Relaxed structures: MnCo5Zn2

Films of MnCo5Zn2 with (100) faces were cut to different thicknesses. Each has the bulk's composition, and bare surfaces. Indices refer to the conventional cell of the ordered crystal (I4/mmm). On the tetragonal axes of the simpler crystal in which Mn and Co aren't told apart, (100) is of the type {110}. The in-plane lattice was held at the bulk's, and all atoms relaxed.

MnCo5Zn2 (I4/mmm), spin-polarized, relaxed in r2SCAN:
{"group": "I4/mmm", "cell": {"a": 4.017, "c": 11.504}, "sites": [["Co", "2b", 0, 0, 0.5], ["Co", "8g", 0, 0.5, 0.1185], ["Mn", "2a", 0, 0, 0], ["Zn", "4e", 0, 0, 0.2496]]}

The (100) surface of MnCo5Zn2 (I4/mmm), 4.0 Å film, spin-polarized, relaxed in PBEsol:
16
Lattice="11.1807 0 0 0 3.989 0 0 0 14.9945" pbc="T T F"
Zn 2.674 1.995 5.941
Zn 8.507 1.995 5.941
Mn 5.59 1.995 6.202
Co 1.401 0 6.842
Co 3.83 0 6.77
Co 7.351 0 6.77
Co 9.78 0 6.842
Co 0 1.995 6.792
Co 5.59 0 8.203
Co 1.76 1.995 8.224
Co 4.19 1.995 8.153
Co 6.991 1.995 8.153
Co 9.42 1.995 8.224
Mn 0 0 8.792
Zn 2.917 0 9.054
Zn 8.264 0 9.054

The (100) surface of MnCo5Zn2 (I4/mmm), 4.0 Å film, spin-polarized, relaxed in r2SCAN:
16
Lattice="11.5036 0 0 0 4.0172 0 0 0 14.9945" pbc="T T F"
Zn 2.666 2.009 5.886
Zn 8.838 2.009 5.886
Mn 5.752 2.009 6.029
Co 3.801 0 6.817
Co 7.702 0 6.817
Co 0 2.009 6.828
Co 1.361 0 6.934
Co 10.143 0 6.934
Co 4.391 2.009 8.06
Co 7.112 2.009 8.06
Co 5.752 0 8.167
Co 1.95 2.009 8.177
Co 9.553 2.009 8.177
Mn 0 0 8.965
Zn 3.086 0 9.109
Zn 8.418 0 9.109

The (100) surface of MnCo5Zn2 (I4/mmm), 6.0 Å film, spin-polarized, relaxed in PBEsol:
24
Lattice="11.1807 0 0 0 3.989 0 0 0 16.989" pbc="T T F"
Zn 2.778 1.995 6.316
Zn 8.403 1.995 6.316
Mn 5.59 1.995 6.479
Co 1.303 0 6.554
Co 4.216 0 6.609
Co 6.965 0 6.609
Co 9.878 0 6.554
Co 0 1.995 6.611
Mn 0 0 8.495
Zn 2.768 0 8.495
Co 5.59 0 8.495
Zn 8.413 0 8.495
Co 1.381 1.995 8.495
Co 4.235 1.995 8.495
Co 6.946 1.995 8.495
Co 9.799 1.995 8.495
Co 1.303 0 10.435
Co 4.216 0 10.38
Co 6.965 0 10.38
Co 9.878 0 10.435
Co 0 1.995 10.378
Mn 5.59 1.995 10.51
Zn 2.778 1.995 10.673
Zn 8.403 1.995 10.673

The (100) surface of MnCo5Zn2 (I4/mmm), 6.0 Å film, spin-polarized, relaxed in r2SCAN:
24
Lattice="11.5036 0 0 0 4.0172 0 0 0 16.989" pbc="T T F"
Co 1.366 0 6.434
Co 10.138 0 6.434
Zn 2.855 2.009 6.437
Zn 8.648 2.009 6.437
Mn 5.752 2.009 6.451
Co 4.314 0 6.581
Co 7.19 0 6.581
Co 0 2.009 6.596
Mn 0 0 8.495
Zn 2.821 0 8.495
Co 5.752 0 8.495
Zn 8.683 0 8.495
Co 1.363 2.009 8.495
Co 4.371 2.009 8.495
Co 7.132 2.009 8.495
Co 10.14 2.009 8.495
Co 4.314 0 10.408
Co 7.19 0 10.408
Co 0 2.009 10.393
Mn 5.752 2.009 10.538
Co 1.366 0 10.555
Co 10.138 0 10.555
Zn 2.855 2.009 10.552
Zn 8.648 2.009 10.552

The (100) surface of MnCo5Zn2 (I4/mmm), 8.0 Å film, spin-polarized, relaxed in PBEsol:
32
Lattice="11.1807 0 0 0 3.989 0 0 0 18.9835" pbc="T T F"
Zn 2.714 1.995 6.287
Zn 8.467 1.995 6.287
Mn 5.59 1.995 6.351
Co 1.294 0 6.641
Co 4.13 0 6.648
Co 7.05 0 6.648
Co 9.887 0 6.641
Co 0 1.995 6.565
Co 5.59 0 8.403
Co 4.242 1.995 8.358
Co 6.939 1.995 8.358
Co 1.311 1.995 8.469
Co 9.869 1.995 8.469
Mn 0 0 8.623
Zn 2.75 0 8.603
Zn 8.431 0 8.603
Zn 2.841 1.995 10.381
Mn 5.59 1.995 10.361
Zn 8.34 1.995 10.381
Co 4.279 0 10.514
Co 6.902 0 10.514
Co 1.349 0 10.625
Co 9.832 0 10.625
Co 0 1.995 10.58
Co 1.46 1.995 12.336
Co 4.297 1.995 12.342
Co 6.884 1.995 12.342
Co 9.721 1.995 12.336
Co 5.59 0 12.418
Mn 0 0 12.632
Zn 2.877 0 12.696
Zn 8.304 0 12.696

The (100) surface of MnCo5Zn2 (I4/mmm), 8.0 Å film, spin-polarized, relaxed in r2SCAN:
32
Lattice="11.5036 0 0 0 4.0172 0 0 0 18.9835" pbc="T T F"
Zn 2.772 2.009 6.316
Mn 5.752 2.009 6.252
Zn 8.732 2.009 6.316
Co 1.299 0 6.569
Co 4.195 0 6.605
Co 7.308 0 6.605
Co 10.204 0 6.569
Co 0 2.009 6.556
Co 4.364 2.009 8.304
Co 7.139 2.009 8.304
Co 5.752 0 8.428
Co 1.347 2.009 8.475
Co 10.157 2.009 8.475
Mn 0 0 8.627
Zn 2.808 0 8.613
Zn 8.695 0 8.613
Zn 2.943 2.009 10.371
Mn 5.752 2.009 10.356
Zn 8.56 2.009 10.371
Co 4.405 0 10.509
Co 7.099 0 10.509
Co 0 2.009 10.556
Co 1.387 0 10.68
Co 10.116 0 10.68
Co 5.752 0 12.427
Co 1.557 2.009 12.379
Co 4.453 2.009 12.415
Co 7.051 2.009 12.415
Co 9.947 2.009 12.379
Mn 0 0 12.732
Zn 2.98 0 12.668
Zn 8.524 0 12.668

The (100) surface of MnCo5Zn2 (I4/mmm), 10.0 Å film, spin-polarized, relaxed in PBEsol:
40
Lattice="11.1807 0 0 0 3.989 0 0 0 20.978" pbc="T T F"
Zn 2.763 1.995 6.317
Zn 8.417 1.995 6.317
Mn 5.59 1.995 6.425
Co 1.322 0 6.578
Co 4.181 0 6.632
Co 7 0 6.632
Co 9.858 0 6.578
Co 0 1.995 6.588
Co 5.59 0 8.444
Mn 0 0 8.488
Co 1.348 1.995 8.486
Co 4.257 1.995 8.451
Co 6.924 1.995 8.451
Co 9.833 1.995 8.486
Zn 2.783 0 8.565
Zn 8.398 0 8.565
Co 1.304 0 10.489
Co 4.299 0 10.489
Co 6.882 0 10.489
Co 9.877 0 10.489
Co 0 1.995 10.489
Zn 2.82 1.995 10.489
Mn 5.59 1.995 10.489
Zn 8.36 1.995 10.489
Zn 2.783 0 12.413
Zn 8.398 0 12.413
Mn 0 0 12.49
Co 5.59 0 12.534
Co 1.348 1.995 12.492
Co 4.257 1.995 12.527
Co 6.924 1.995 12.527
Co 9.833 1.995 12.492
Co 4.181 0 14.346
Co 7 0 14.346
Co 1.322 0 14.4
Co 9.858 0 14.4
Co 0 1.995 14.39
Mn 5.59 1.995 14.553
Zn 2.763 1.995 14.661
Zn 8.417 1.995 14.661

The (100) surface of MnCo5Zn2 (I4/mmm), 10.0 Å film, spin-polarized, relaxed in r2SCAN:
40
Lattice="11.5036 0 0 0 4.0172 0 0 0 20.978" pbc="T T F"
Zn 2.823 2.009 6.33
Mn 5.752 2.009 6.312
Zn 8.681 2.009 6.33
Co 1.323 0 6.472
Co 10.181 0 6.472
Co 0 2.009 6.525
Co 4.238 0 6.608
Co 7.266 0 6.608
Co 4.372 2.009 8.375
Co 7.132 2.009 8.375
Mn 0 0 8.484
Co 5.752 0 8.48
Co 1.359 2.009 8.453
Co 10.145 2.009 8.453
Zn 2.832 0 8.569
Zn 8.672 0 8.569
Co 1.338 0 10.489
Co 4.392 0 10.489
Co 7.112 0 10.489
Co 10.166 0 10.489
Co 0 2.009 10.489
Zn 2.903 2.009 10.489
Mn 5.752 2.009 10.489
Zn 8.601 2.009 10.489
Zn 2.832 0 12.409
Zn 8.672 0 12.409
Mn 0 0 12.494
Co 5.752 0 12.498
Co 1.359 2.009 12.526
Co 10.145 2.009 12.526
Co 4.372 2.009 12.603
Co 7.132 2.009 12.603
Co 4.238 0 14.37
Co 7.266 0 14.37
Co 1.323 0 14.506
Co 10.181 0 14.506
Co 0 2.009 14.453
Zn 2.823 2.009 14.648
Zn 8.681 2.009 14.648
Mn 5.752 2.009 14.666
